Relaxed structures: Hf3Mo2CrN6

In Hf3Mo2CrN6, every Hf atom was replaced by Ti or Zr. Each began in the structure of Hf3Mo2CrN6, and the atoms and the lattice relaxed within its symmetry.

Ti3Mo2CrN6 (P3m1), held on the lattice of Hf3Mo2CrN6, spin-polarized, relaxed in PBEsol:
{"group": "P3m1", "cell": {"a": 2.956, "c": 16.717}, "sites": [["Cr", "1a", 0, 0, 0.1651], ["Mo", "1a", 0, 0, 0.3276], ["Mo", "1a", 0, 0, 0.67], ["N", "1b", "1/3", "2/3", 0.2354], ["N", "1b", "1/3", "2/3", 0.5814], ["N", "1b", "1/3", "2/3", 0.9225], ["N", "1c", "2/3", "1/3", 0.0822], ["N", "1c", "2/3", "1/3", 0.4126], ["N", "1c", "2/3", "1/3", 0.757], ["Ti", "1a", 0, 0, 0.0065], ["Ti", "1a", 0, 0, 0.4989], ["Ti", "1a", 0, 0, 0.8407]]}
